Crystal record: Ag4Bi4Se7S (R3m)

This crystal was built from AgBiSe2 (R-3m) by replacing 12.5% of the Se by S in an ordered pattern.

The DFT code relaxed the cell in PBEsol, with the DFT code's soft PAW datasets, plane waves to 420 eV, Gaussian smearing of 0.02 eV. A copy was also relaxed with the machine-learned potential PET-OMat-S and r2SCAN+D4.

Computing times, on virtual CPUs of a shared Intel Xeon (Granite Rapids) server
Method | k-points | One run
PBEsol | 4×4×4 | 4.3 min on 1 CPU
r2SCAN+D4 | 4×4×4 | 1.7 min on 2 CPUs
PET-OMat-S | n/a | under 1 s on 1 CPU
One run is the wall time to compute the 16-atom cell from scratch, at fixed geometry with those k-points, plus any analysis of its bands, orbitals and charges, which differs between methods.

Spin-orbit coupling is left out of the properties listed below, though the crystal holds Bi. The formation energy's elemental references include the S8 molecule.

The crystal is trigonal (R3m). Its primitive cell in fractional coordinates:
a, b, c = 7.971, 7.971, 7.971 Å; α, β, γ = 62.14°, 62.14°, 62.14°
S 0.748 0.748 0.748
Se 0.7412 0.2419 0.2419
Se 0.2419 0.7412 0.2419
Se 0.2419 0.2419 0.7412
Se 0.2579 0.7553 0.7553
Se 0.2546 0.2546 0.2546
Se 0.7553 0.7553 0.2579
Se 0.7553 0.2579 0.7553
Ag 0.9988 0.9988 0.9988
Ag 0.9921 0.5086 0.5086
Ag 0.5086 0.9921 0.5086
Ag 0.5086 0.5086 0.9921
Bi 0.9985 0.5002 0.9985
Bi 0.9985 0.9985 0.5002
Bi 0.4987 0.4987 0.4987
Bi 0.5002 0.9985 0.9985

At 0 K, PET-OMat-S finds no imaginary vibration at the zone centre.

Property | PBEsol | PET-OMat-S | r2SCAN+D4
Band gap (eV) | 0.09 | n/a | 0.55
Formation energy (eV/atom) | −0.255 | −0.248 | −0.334
Volume per atom (Å³) | 23.45 | 24.92 | 24.17
Bulk modulus (GPa) | n/a | 55 | n/a